Computed properties of CaYCo2Al (Imm2)

This crystal was modelled from CaYIr2Ga (Imm2) by replacing Ir by Co, then replacing Ga by Al.

How was it computed?
The geometry is from r2SCAN (500 eV cutoff) under symmetry constraints. Values from the hybrid HSE06, PBEsol and the machine-learned potential MACE-MPA-0 follow a separate relaxation.

Computing times, on virtual CPUs of a shared AMD EPYC server
Method | k-points | One run
r2SCAN | 11×11×11 | 2.2 min on 1 CPU
PBEsol | 11×11×11 | 81 s on 1 CPU
HSE06 | 9×9×9 | 53 s on 8 CPUs
MACE-MPA-0 | n/a | under 1 s on 1 CPU
PBEsol+DMFT (w2dynamics) | 10×10×10 | not given
One run is the wall time to compute the 5-atom cell from scratch, at fixed geometry with those k-points, plus any analysis of its bands, orbitals and charges, which differs between methods. DMFT's k-points and times are for primitive cells, which can have fewer atoms, and one run covers its bands and all the iterations of its loop.

The properties listed below are for a state with no moment on Co. HSE06 tends to make a metal's bands too wide and its moments too large, so a GGA is often nearer to measurement. The density of states is a broadened average over interpolated bands, and can be 20% or more from the value at the Fermi level itself.

Where are the atoms?
The crystal is orthorhombic (Imm2). Its primitive cell in extended XYZ format, in Å:
5
Lattice="-1.9582 2.7052 4.3876 1.9582 -2.7052 4.3876 1.9582 2.7052 -4.3876" pbc="T T T"
Ca 0 0 8.773
Al 1.958 0 2.584
Y 0 0 5.224
Co 0 1.547 2.558
Co 1.958 1.158 -1.829

What is known of its stability?
At 0 K, PBEsol finds no imaginary vibration at the zone centre.

What does the calculation predict?
Property | r2SCAN | HSE06 | PBEsol | MACE-MPA-0
Formation energy (eV/atom) | −0.080 | 0.093 | −0.205 | −0.233
Volume per atom (Å³) | 18.59 | 18.52 | 18.07 | 18.91
Bulk modulus (GPa) | 83 | 79 | 86 | 74
Density of states at E_F (states/eV per atom) | 0.71 | 0.47 | 0.77 | n/a
Shear modulus (GPa) | 35 | 33 | 37 | 37
Debye temperature from elasticity (K) | 338 | 324 | 346 | 347
Highest phonon at Γ (cm⁻¹) | n/a | 347 | 305 | 287

It has no band gap in r2SCAN. It has none in HSE06 either. Dynamical mean-field theory (PBEsol+DMFT in w2dynamics; U = 7.3 eV and J = 0.88 eV on Co d) describes the paramagnet at 600 K. Such results depend on U and J. The paramagnet is a Fermi liquid. It has a mass enhancement of 1.4 and no large unscreened d moment.